Orthorhombic Hf3TiIn from first principles

The starting structure is a calculated one from the Alexandria database (agm005812528).

We optimised the atoms and lattice with plane-wave r2SCAN in our DFT code, keeping the symmetry. We then ran TM (VASP) on the result. For comparison we relaxed it with PBEsol (our DFT code) and the machine-learned potential MACE-MPA-0.

Computing times, on virtual CPUs of a shared AMD EPYC server
Method | k-points | One run
r2SCAN (our DFT code) | 7×7×7 | 79 s on 2 CPUs
r2SCAN (VASP) | 7×7×7 | not given
PBEsol (our DFT code) | 7×7×7 | 53 s on 2 CPUs
r2SCAN+rVV10 (VASP) | 7×7×7 | not given
TM (VASP) | 7×7×7 | not given
HSEsol (our DFT code) | 7×7×7 | 56 s on 16 CPUs
HSE06 (our DFT code) | 7×7×7 | 56 s on 16 CPUs
MACE-MPA-0 | n/a | under 1 s on 1 CPU
PBEsol+DMFT (w2dynamics) | 8×8×8 | not given
One run is the wall time to compute the 10-atom cell from scratch, at fixed geometry with those k-points, plus any analysis of its bands, orbitals and charges, which differs between methods. DMFT's k-points and times are for primitive cells, which can have fewer atoms, and one run covers its bands and all the iterations of its loop.

TM is Tao and Mo's meta-GGA, which comes from an expansion of the density matrix. The density of states is a broadened average over interpolated bands, and can be 20% or more from the value at the Fermi level itself. The k-mesh alone can make changes of about 3% in the density of states, so its trend here is hardly resolved.

Orthorhombic, Cmcm (No. 63), with a = 4.153 Å, b = 22.962 Å, c = 4.402 Å
Ti 4c (0, 0.7476, 1/4)
In 4c (0, 0.5555, 1/4)
Hf 4c (0, 0.0502, 3/4), 4c (0, 0.3415, 1/4), 4c (0, 0.1558, 1/4)

At 0 K, PBEsol finds no imaginary vibration at the zone centre.

Formation energy (eV/atom): r2SCAN gives −0.099, PBEsol gives −0.095, MACE-MPA-0 gives −0.066
Bulk modulus (GPa): PBEsol gives 112, MACE-MPA-0 gives 112
Density of states within 0.4 eV of E_F (states/eV per atom): r2SCAN gives 0.92, PBEsol gives 1.01, TM gives 1.00
Shear modulus (GPa): PBEsol gives 49, MACE-MPA-0 gives 42